Relaxed structures: Lu2Si2O7

In Lu2Si2O7 at 3 GPa, every Lu atom was replaced by Sc, Y or In. Each began in the structure of Lu2Si2O7, and the atoms and the lattice relaxed at 3 GPa within its symmetry.

Lu2Si2O7 (C2/m), at 3 GPa, relaxed in vdW-DF-cx (SIESTA):
{"group": "C2/m", "cell": {"a": 6.766, "b": 8.73, "c": 4.696, "beta": 101.66}, "sites": [["Lu", "4g", 0, 0.3033, 0], ["O", "2c", 0, 0, 0.5], ["O", "4i", 0.1099, 0.5, 0.2779], ["O", "8j", 0.2413, 0.1558, 0.2238], ["Si", "4i", 0.2251, 0, 0.4152]]}

Sc2Si2O7 (C2/m), at 3 GPa, relaxed in HSE06 (our DFT code):
{"group": "C2/m", "cell": {"a": 6.464, "b": 8.449, "c": 4.663, "beta": 102.64}, "sites": [["O", "2c", 0, 0, 0.5], ["O", "4i", 0.105, 0.5, 0.2789], ["O", "8j", 0.2364, 0.1582, 0.2134], ["Sc", "4g", 0, 0.3093, 0], ["Si", "4i", 0.2253, 0, 0.4081]]}

Sc2Si2O7 (C2/m), at 3 GPa, relaxed in PBEsol (our DFT code):
{"group": "C2/m", "cell": {"a": 6.45, "b": 8.417, "c": 4.669, "beta": 102.47}, "sites": [["O", "2c", 0, 0, 0.5], ["O", "4i", 0.1024, 0.5, 0.2771], ["O", "8j", 0.2378, 0.16, 0.2137], ["Sc", "4g", 0, 0.3084, 0], ["Si", "4i", 0.2274, 0, 0.4088]]}

Sc2Si2O7 (C2/m), at 3 GPa, relaxed in vdW-DF-cx (SIESTA):
{"group": "C2/m", "cell": {"a": 6.496, "b": 8.401, "c": 4.665, "beta": 102.28}, "sites": [["O", "2c", 0, 0, 0.5], ["O", "4i", 0.1007, 0.5, 0.2731], ["O", "8j", 0.241, 0.1622, 0.2166], ["Sc", "4g", 0, 0.306, 0], ["Si", "4i", 0.2298, 0, 0.4108]]}

Y2Si2O7 (C2/m), at 3 GPa, relaxed in HSE06 (our DFT code):
{"group": "C2/m", "cell": {"a": 6.837, "b": 8.915, "c": 4.701, "beta": 101.68}, "sites": [["O", "2c", 0, 0, 0.5], ["O", "4i", 0.1193, 0.5, 0.2844], ["O", "8j", 0.2364, 0.1498, 0.223], ["Si", "4i", 0.2189, 0, 0.4133], ["Y", "4g", 0, 0.3059, 0]]}

Y2Si2O7 (C2/m), at 3 GPa, relaxed in PBEsol (our DFT code):
{"group": "C2/m", "cell": {"a": 6.832, "b": 8.869, "c": 4.699, "beta": 101.51}, "sites": [["O", "2c", 0, 0, 0.5], ["O", "4i", 0.1169, 0.5, 0.2816], ["O", "8j", 0.2385, 0.1515, 0.2235], ["Si", "4i", 0.2209, 0, 0.4147], ["Y", "4g", 0, 0.3045, 0]]}

Y2Si2O7 (C2/m), at 3 GPa, relaxed in r2SCAN (our DFT code):
{"group": "C2/m", "cell": {"a": 6.86, "b": 8.9, "c": 4.698, "beta": 101.53}, "sites": [["O", "2c", 0, 0, 0.5], ["O", "4i", 0.1198, 0.5, 0.283], ["O", "8j", 0.2376, 0.1501, 0.2247], ["Si", "4i", 0.2193, 0, 0.415], ["Y", "4g", 0, 0.3048, 0]]}

Y2Si2O7 (C2/m), at 3 GPa, relaxed in vdW-DF-cx (SIESTA):
{"group": "C2/m", "cell": {"a": 6.893, "b": 8.828, "c": 4.685, "beta": 101.17}, "sites": [["O", "2c", 0, 0, 0.5], ["O", "4i", 0.1153, 0.5, 0.2763], ["O", "8j", 0.2421, 0.1539, 0.2273], ["Si", "4i", 0.2237, 0, 0.4181], ["Y", "4g", 0, 0.3012, 0]]}

In2Si2O7 (C2/m), at 3 GPa, relaxed in HSE06 (our DFT code):
{"group": "C2/m", "cell": {"a": 6.601, "b": 8.58, "c": 4.688, "beta": 102.72}, "sites": [["In", "4g", 0, 0.3074, 0], ["O", "2c", 0, 0, 0.5], ["O", "4i", 0.1093, 0.5, 0.2823], ["O", "8j", 0.2352, 0.1563, 0.2186], ["Si", "4i", 0.2211, 0, 0.4101]]}

In2Si2O7 (C2/m), at 3 GPa, relaxed in r2SCAN (our DFT code):
{"group": "C2/m", "cell": {"a": 6.619, "b": 8.567, "c": 4.684, "beta": 102.59}, "sites": [["In", "4g", 0, 0.3066, 0], ["O", "2c", 0, 0, 0.5], ["O", "4i", 0.1098, 0.5, 0.2814], ["O", "8j", 0.2363, 0.1568, 0.2202], ["Si", "4i", 0.2214, 0, 0.4115]]}

In2Si2O7 (C2/m), at 3 GPa, relaxed in vdW-DF-cx (SIESTA):
{"group": "C2/m", "cell": {"a": 6.656, "b": 8.593, "c": 4.714, "beta": 101.81}, "sites": [["In", "4g", 0, 0.3031, 0], ["O", "2c", 0, 0, 0.5], ["O", "4i", 0.105, 0.5, 0.2784], ["O", "8j", 0.241, 0.1605, 0.2269], ["Si", "4i", 0.2262, 0, 0.4148]]}
